Crystal record: VFeS2F2 (Pmm2)

The starting structure is that of VOF (P2_1/m), with O replaced by S and half of the V replaced by Fe in one ordered arrangement.

How was it computed?
Structure relaxed by rev-vdW-DF2 in the program VASP. Also run on that structure: local-orbital LDA+U (GPAW; U = 4.0 eV on Fe 3d, U = 3.25 eV on V 3d) and SCAN (GPAW).

Computing times, on virtual CPUs of a shared server
Method | k-points | One run
rev-vdW-DF2 (VASP) | 13×8×7 | not given
LDA+U (GPAW) | 13×8×7 | 30 min on 6 CPUs
SCAN (GPAW) | 13×8×7 | 12 min on 8 CPUs
One run is the wall time to compute the 6-atom cell from scratch, at fixed geometry with those k-points, plus any analysis of its bands, orbitals and charges, which differs between methods.

A machine-learned potential finds that this structure, once disturbed, distorts and gains at least 10 meV per atom. The density of states is a broadened average over interpolated bands, and can be 20% or more from the value at the Fermi level itself. The formation energy's elemental references include the S8 molecule. The spins were started parallel, and another order may lie lower.

What does the calculation predict?
Formation energy (eV/atom): rev-vdW-DF2 gives −1.413
Spin moment per atom (μB): rev-vdW-DF2 gives 0.53, LDA+U gives 1.06, SCAN gives 0.74
Volume per atom (Å³): rev-vdW-DF2 gives 14.40
Density of states at E_F (states/eV per atom): rev-vdW-DF2 gives 0.79, LDA+U gives 0.21, SCAN gives 0.59

It has no band gap in rev-vdW-DF2, and the states at the Fermi level are mainly Fe d and V d.

Where are the atoms?
{"space_group": "Pmm2 (No. 25)", "abc_angstrom": [3.109, 4.637, 5.993], "angles": [90, 90, 90], "sites": [["F", "1b", 0, 0.5, 0.8252], ["F", "1c", 0.5, 0, 0.175], ["S", "1b", 0, 0.5, 0.3304], ["S", "1c", 0.5, 0, 0.674], ["V", "1a", 0, 0, 0.3878], ["Fe", "1d", 0.5, 0.5, 0.6077]]}